Relaxed structures: Sb2SSeTe

Biaxial strain was applied to Sb2SSeTe in the (0001) plane. Positive strain is tensile. Indices refer to the conventional cell of the ordered crystal (R3m). The atoms and the rest of the lattice relaxed, so that the only stress is the imposed one.

Sb2SSeTe (R3m), relaxed in PBE+D3(BJ) (VASP):
{"group": "R3m", "cell": {"a": 4.059, "c": 28.199}, "sites": [["S", "3a", 0, 0, 0.7832], ["Sb", "3a", 0, 0, 0.4015], ["Sb", "3a", 0, 0, 0.6039], ["Se", "3a", 0, 0, 0.0045], ["Te", "3a", 0, 0, 0.2069]]}

Sb2SSeTe (R3m), -0.75% biaxial strain in the (0001) plane, relaxed in PBE+D3(BJ) (VASP):
{"group": "R3m", "cell": {"a": 4.027, "c": 28.433}, "sites": [["S", "3a", 0, 0, 0.7832], ["Sb", "3a", 0, 0, 0.4014], ["Sb", "3a", 0, 0, 0.604], ["Se", "3a", 0, 0, 0.0045], ["Te", "3a", 0, 0, 0.207]]}

Sb2SSeTe (R3m), +0.75% biaxial strain in the (0001) plane, relaxed in PBE+D3(BJ) (VASP):
{"group": "R3m", "cell": {"a": 4.088, "c": 27.973}, "sites": [["S", "3a", 0, 0, 0.7832], ["Sb", "3a", 0, 0, 0.4016], ["Sb", "3a", 0, 0, 0.6038], ["Se", "3a", 0, 0, 0.0047], ["Te", "3a", 0, 0, 0.2067]]}

Sb2SSeTe (R3m), +1.5% biaxial strain in the (0001) plane, relaxed in PBE+D3(BJ) (VASP):
{"group": "R3m", "cell": {"a": 4.119, "c": 27.75}, "sites": [["S", "3a", 0, 0, 0.2168], ["Sb", "3a", 0, 0, 0.3962], ["Sb", "3a", 0, 0, 0.5983], ["Se", "3a", 0, 0, 0.9953], ["Te", "3a", 0, 0, 0.7934]]}

Sb2SSeTe (R3m), +1.5% biaxial strain in the (0001) plane, other dimensions held, relaxed in PBE+D3(BJ) (VASP):
{"group": "R3m", "cell": {"a": 4.119, "c": 28.211}, "sites": [["S", "3a", 0, 0, 0.2181], ["Sb", "3a", 0, 0, 0.3955], ["Sb", "3a", 0, 0, 0.5989], ["Se", "3a", 0, 0, 0.9955], ["Te", "3a", 0, 0, 0.7919]]}
